Relaxed structures: PdSe

The crystal structure of PdSe was changed from P42/m to NiAs type, rocksalt or zinc blende. The composition was held, and the atoms and the lattice relaxed within each structure's symmetry.

PdSe (F-43m), unstable to distortion according to a learned potential, relaxed in PBEsol (Quantum ESPRESSO):
{"group": "F-43m", "cell": {"a": 5.607}, "sites": [["Pd", "4a", 0, 0, 0], ["Se", "4d", 0.25, 0.25, 0.75]]}
